Relaxed structures: Ru3As7P5

A uniaxial stress strained Ru3As7P5 along [010]. Positive strain is tensile. Indices refer to the conventional cell of the ordered crystal (P1). The atoms and the rest of the lattice relaxed, so that the only stress is the imposed one.

Ru3As7P5 (P1), relaxed in r2SCAN:
15
Lattice="-0.916 0.0022 4.8326 7.4866 0.0083 -0.0094 -2.8341 7.2997 -0.5618" pbc="T T T"
Ru 0 0.041 0.044
Ru 3.689 2.443 0.124
As -1.167 5.733 0.377
As 2.58 6.438 0.461
As 1.659 3.32 1.079
P 4.907 4.062 1.267
P 0.256 1.634 1.705
P 4.006 0.745 1.88
P -0.29 6.553 2.391
As 3.525 5.584 2.56
As -1.162 3.205 2.885
P 2.051 3.998 3.288
As 1.14 0.907 3.779
As 4.864 1.563 3.892
Ru 0.098 4.944 4.097

Ru3As7P5 (P1), +1% uniaxial strain along [010], relaxed in r2SCAN:
15
Lattice="-0.9186 0.0013 4.8193 7.5618 0.0087 0.0008 -2.8631 7.2814 -0.5655" pbc="T T T"
Ru 0 0.04 0.044
Ru 3.724 2.435 0.133
As -1.181 5.717 0.369
As 2.608 6.423 0.459
As 1.682 3.309 1.076
P 4.955 4.05 1.273
P 0.264 1.631 1.701
P 4.053 0.745 1.882
P -0.29 6.537 2.38
As 3.558 5.569 2.557
As -1.168 3.199 2.875
P 2.071 3.989 3.284
As 1.155 0.903 3.773
As 4.92 1.56 3.893
Ru 0.109 4.932 4.084

Ru3As7P5 (P1), +1% uniaxial strain along [010], relaxed in PBEsol:
15
Lattice="-0.9069 0.0041 4.7828 7.5233 0.0009 0.0119 -2.8568 7.2405 -0.5627" pbc="T T T"
Ru 0.001 0.037 0.04
Ru 3.703 2.406 0.146
As -1.17 5.687 0.344
As 2.589 6.379 0.449
As 1.668 3.301 1.065
P 4.925 4.016 1.265
P 0.256 1.612 1.688
P 4.028 0.751 1.866
P -0.286 6.494 2.365
As 3.548 5.541 2.55
As -1.155 3.187 2.859
P 2.061 3.954 3.281
As 1.154 0.903 3.76
As 4.892 1.54 3.892
Ru 0.104 4.909 4.052

Ru3As7P5 (P1), +2% uniaxial strain along [010], relaxed in r2SCAN:
15
Lattice="-0.9219 0.0005 4.8068 7.6366 0.009 0.01 -2.892 7.264 -0.5688" pbc="T T T"
Ru 0 0.039 0.043
Ru 3.759 2.428 0.141
As -1.197 5.701 0.362
As 2.636 6.409 0.457
As 1.705 3.299 1.074
P 5.003 4.038 1.279
P 0.272 1.628 1.698
P 4.098 0.745 1.883
P -0.29 6.522 2.37
As 3.591 5.555 2.553
As -1.174 3.192 2.866
P 2.091 3.981 3.279
As 1.171 0.899 3.767
As 4.976 1.558 3.893
Ru 0.119 4.92 4.07

Ru3As7P5 (P1), +2% uniaxial strain along [010], relaxed in PBEsol:
15
Lattice="-0.9089 0.0029 4.769 7.5978 0.0018 0.0232 -2.885 7.2218 -0.5673" pbc="T T T"
Ru 0.002 0.036 0.04
Ru 3.738 2.399 0.154
As -1.184 5.67 0.335
As 2.617 6.364 0.447
As 1.691 3.29 1.063
P 4.974 4.003 1.27
P 0.264 1.61 1.685
P 4.074 0.75 1.868
P -0.286 6.478 2.354
As 3.582 5.525 2.545
As -1.161 3.181 2.849
P 2.082 3.945 3.276
As 1.169 0.899 3.755
As 4.949 1.538 3.894
Ru 0.115 4.896 4.038

Ru3As7P5 (P1), +3% uniaxial strain along [010], relaxed in r2SCAN:
15
Lattice="-0.9259 -0.0004 4.7948 7.7115 0.0093 0.0182 -2.9208 7.2475 -0.572" pbc="T T T"
Ru 0 0.039 0.043
Ru 3.793 2.421 0.148
As -1.213 5.687 0.356
As 2.663 6.396 0.455
As 1.727 3.289 1.071
P 5.051 4.028 1.283
P 0.279 1.625 1.694
P 4.144 0.744 1.883
P -0.291 6.508 2.36
As 3.623 5.541 2.55
As -1.181 3.186 2.857
P 2.11 3.973 3.274
As 1.185 0.894 3.761
As 5.032 1.556 3.893
Ru 0.13 4.908 4.057

Ru3As7P5 (P1), +3% uniaxial strain along [010], relaxed in PBEsol:
15
Lattice="-0.9116 0.0015 4.7558 7.6723 0.0027 0.0336 -2.9132 7.2039 -0.5717" pbc="T T T"
Ru 0.002 0.036 0.039
Ru 3.773 2.392 0.162
As -1.198 5.654 0.327
As 2.646 6.349 0.444
As 1.714 3.28 1.06
P 5.023 3.991 1.275
P 0.272 1.607 1.682
P 4.12 0.749 1.871
P -0.286 6.463 2.343
As 3.615 5.51 2.541
As -1.167 3.174 2.84
P 2.103 3.937 3.271
As 1.185 0.895 3.749
As 5.005 1.535 3.895
Ru 0.126 4.884 4.024

Ru3As7P5 (P1), +3% uniaxial strain along [010], other dimensions held, relaxed in r2SCAN:
15
Lattice="-0.9435 0.0017 4.8326 7.7115 0.0084 -0.01 -2.9195 7.3001 -0.5623" pbc="T T T"
Ru -0.001 0.041 0.045
Ru 3.791 2.443 0.134
As -1.217 5.728 0.372
As 2.661 6.445 0.454
As 1.725 3.311 1.074
P 5.044 4.059 1.277
P 0.277 1.637 1.702
P 4.137 0.748 1.881
P -0.302 6.555 2.385
As 3.61 5.581 2.561
As -1.19 3.207 2.88
P 2.097 4.005 3.291
As 1.172 0.899 3.782
As 5.018 1.57 3.898
Ru 0.118 4.943 4.087

Ru3As7P5 (P1), +3% uniaxial strain along [010], other dimensions held, relaxed in PBEsol:
15
Lattice="-0.9327 0.0054 4.7971 7.6723 0 -0.0003 -2.9133 7.2601 -0.5579" pbc="T T T"
Ru 0.001 0.038 0.041
Ru 3.77 2.414 0.146
As -1.203 5.698 0.345
As 2.642 6.402 0.443
As 1.712 3.303 1.063
P 5.013 4.025 1.268
P 0.268 1.619 1.69
P 4.112 0.753 1.865
P -0.3 6.513 2.372
As 3.599 5.553 2.554
As -1.177 3.197 2.866
P 2.084 3.971 3.291
As 1.168 0.9 3.772
As 4.986 1.551 3.899
Ru 0.11 4.922 4.059
